Relaxed structures: RbGeSbBr6

A uniaxial stress strained RbGeSbBr6 along [0001]. Positive strain is tensile. The atoms and the rest of the lattice relaxed, so that the only stress is the imposed one.

RbGeSbBr6 (P312), relaxed in r2SCAN (our DFT code):
{"group": "P312", "cell": {"a": 7.241, "c": 7.625}, "sites": [["Br", "6l", 0.0004, 0.3702, 0.2843], ["Ge", "1d", "1/3", "2/3", 0.5], ["Rb", "1a", 0, 0, 0], ["Sb", "1f", "2/3", "1/3", 0.5]]}

RbGeSbBr6 (P312), relaxed in MS-B86bl (VASP):
{"group": "P312", "cell": {"a": 7.378, "c": 8.033}, "sites": [["Br", "6l", 0.3747, 0.0008, 0.2955], ["Ge", "1d", "1/3", "2/3", 0.5], ["Rb", "1a", 0, 0, 0], ["Sb", "1f", "2/3", "1/3", 0.5]]}

RbGeSbBr6 (P312), relaxed in optB88-vdW (CP2K) (doubtful: it relaxed to a cell whose proportions differ from the given one's by over 8%):
{"group": "P312", "cell": {"a": 7.382, "c": 7.127}, "sites": [["Br", "6l", 0.0015, 0.3837, 0.2604], ["Ge", "1d", "1/3", "2/3", 0.5], ["Rb", "1a", 0, 0, 0], ["Sb", "1f", "2/3", "1/3", 0.5]]}

RbGeSbBr6 (P312), -1% uniaxial strain along [0001], relaxed in r2SCAN (our DFT code):
{"group": "P312", "cell": {"a": 7.257, "c": 7.552}, "sites": [["Br", "6l", 0.0004, 0.3718, 0.2822], ["Ge", "1d", "1/3", "2/3", 0.5], ["Rb", "1a", 0, 0, 0], ["Sb", "1f", "2/3", "1/3", 0.5]]}

RbGeSbBr6 (P312), -1% uniaxial strain along [0001], relaxed in PBEsol (our DFT code):
{"group": "P312", "cell": {"a": 7.186, "c": 7.507}, "sites": [["Br", "6l", 0.0016, 0.374, 0.2813], ["Ge", "1d", "1/3", "2/3", 0.5], ["Rb", "1a", 0, 0, 0], ["Sb", "1f", "2/3", "1/3", 0.5]]}

RbGeSbBr6 (P312), -1% uniaxial strain along [0001], relaxed in MS-B86bl (VASP):
{"group": "P312", "cell": {"a": 7.394, "c": 7.95}, "sites": [["Br", "6l", 0.3757, 0.0008, 0.2938], ["Ge", "1d", "1/3", "2/3", 0.5], ["Rb", "1a", 0, 0, 0], ["Sb", "1f", "2/3", "1/3", 0.5]]}

RbGeSbBr6 (P312), -1% uniaxial strain along [0001], relaxed in optB88-vdW (CP2K) (doubtful: it relaxed to a cell whose proportions differ from the given one's by over 8%):
{"group": "P312", "cell": {"a": 7.399, "c": 7.055}, "sites": [["Br", "6l", 0.0015, 0.3845, 0.2585], ["Ge", "1d", "1/3", "2/3", 0.5], ["Rb", "1a", 0, 0, 0], ["Sb", "1f", "2/3", "1/3", 0.5]]}

RbGeSbBr6 (P312), +1% uniaxial strain along [0001], relaxed in r2SCAN (our DFT code):
{"group": "P312", "cell": {"a": 7.223, "c": 7.704}, "sites": [["Br", "6l", 0.0005, 0.3685, 0.2865], ["Ge", "1d", "1/3", "2/3", 0.5], ["Rb", "1a", 0, 0, 0], ["Sb", "1f", "2/3", "1/3", 0.5]]}

RbGeSbBr6 (P312), +1% uniaxial strain along [0001], relaxed in PBEsol (our DFT code):
{"group": "P312", "cell": {"a": 7.152, "c": 7.659}, "sites": [["Br", "6l", 0.0017, 0.3704, 0.2857], ["Ge", "1d", "1/3", "2/3", 0.5], ["Rb", "1a", 0, 0, 0], ["Sb", "1f", "2/3", "1/3", 0.5]]}

RbGeSbBr6 (P312), +1% uniaxial strain along [0001], relaxed in MS-B86bl (VASP):
{"group": "P312", "cell": {"a": 7.361, "c": 8.11}, "sites": [["Br", "6l", 0.3737, 0.0008, 0.2972], ["Ge", "1d", "1/3", "2/3", 0.5], ["Rb", "1a", 0, 0, 0], ["Sb", "1f", "2/3", "1/3", 0.5]]}

RbGeSbBr6 (P312), +1% uniaxial strain along [0001], relaxed in optB88-vdW (CP2K) (doubtful: it relaxed to a cell whose proportions differ from the given one's by over 8%):
{"group": "P312", "cell": {"a": 7.364, "c": 7.198}, "sites": [["Br", "6l", 0.0015, 0.3828, 0.2622], ["Ge", "1d", "1/3", "2/3", 0.5], ["Rb", "1a", 0, 0, 0], ["Sb", "1f", "2/3", "1/3", 0.5]]}

RbGeSbBr6 (P312), +2% uniaxial strain along [0001], relaxed in r2SCAN (our DFT code):
{"group": "P312", "cell": {"a": 7.206, "c": 7.781}, "sites": [["Br", "6l", 0.0005, 0.3668, 0.2886], ["Ge", "1d", "1/3", "2/3", 0.5], ["Rb", "1a", 0, 0, 0], ["Sb", "1f", "2/3", "1/3", 0.5]]}

RbGeSbBr6 (P312), +2% uniaxial strain along [0001], relaxed in PBEsol (our DFT code):
{"group": "P312", "cell": {"a": 7.135, "c": 7.735}, "sites": [["Br", "6l", 0.0017, 0.3686, 0.2878], ["Ge", "1d", "1/3", "2/3", 0.5], ["Rb", "1a", 0, 0, 0], ["Sb", "1f", "2/3", "1/3", 0.5]]}

RbGeSbBr6 (P312), +2% uniaxial strain along [0001], relaxed in MS-B86bl (VASP):
{"group": "P312", "cell": {"a": 7.346, "c": 8.191}, "sites": [["Br", "6l", 0.3727, 0.0008, 0.2989], ["Ge", "1d", "1/3", "2/3", 0.5], ["Rb", "1a", 0, 0, 0], ["Sb", "1f", "2/3", "1/3", 0.5]]}

RbGeSbBr6 (P312), +2% uniaxial strain along [0001], relaxed in optB88-vdW (CP2K) (doubtful: it relaxed to a cell whose proportions differ from the given one's by over 8%):
{"group": "P312", "cell": {"a": 7.347, "c": 7.269}, "sites": [["Br", "6l", 0.0016, 0.3817, 0.2642], ["Ge", "1d", "1/3", "2/3", 0.5], ["Rb", "1a", 0, 0, 0], ["Sb", "1f", "2/3", "1/3", 0.5]]}

RbGeSbBr6 (P312), +2% uniaxial strain along [0001], other dimensions held, relaxed in r2SCAN (our DFT code):
{"group": "P312", "cell": {"a": 7.241, "c": 7.781}, "sites": [["Br", "6l", 0.0003, 0.3677, 0.2891], ["Ge", "1d", "1/3", "2/3", 0.5], ["Rb", "1a", 0, 0, 0], ["Sb", "1f", "2/3", "1/3", 0.5]]}

RbGeSbBr6 (P312), +2% uniaxial strain along [0001], other dimensions held, relaxed in PBEsol (our DFT code):
{"group": "P312", "cell": {"a": 7.169, "c": 7.735}, "sites": [["Br", "6l", 0.0015, 0.3696, 0.2884], ["Ge", "1d", "1/3", "2/3", 0.5], ["Rb", "1a", 0, 0, 0], ["Sb", "1f", "2/3", "1/3", 0.5]]}

RbGeSbBr6 (P312), +2% uniaxial strain along [0001], other dimensions held, relaxed in MS-B86bl (VASP):
{"group": "P312", "cell": {"a": 7.379, "c": 8.191}, "sites": [["Br", "6l", 0.3739, 0.001, 0.2994], ["Ge", "1d", "1/3", "2/3", 0.5], ["Rb", "1a", 0, 0, 0], ["Sb", "1f", "2/3", "1/3", 0.5]]}

RbGeSbBr6 (P312), +2% uniaxial strain along [0001], other dimensions held, relaxed in optB88-vdW (CP2K) (doubtful: it relaxed to a cell whose proportions differ from the given one's by over 8%):
{"group": "P312", "cell": {"a": 7.381, "c": 7.269}, "sites": [["Br", "6l", 0.0014, 0.3819, 0.265], ["Ge", "1d", "1/3", "2/3", 0.5], ["Rb", "1a", 0, 0, 0], ["Sb", "1f", "2/3", "1/3", 0.5]]}
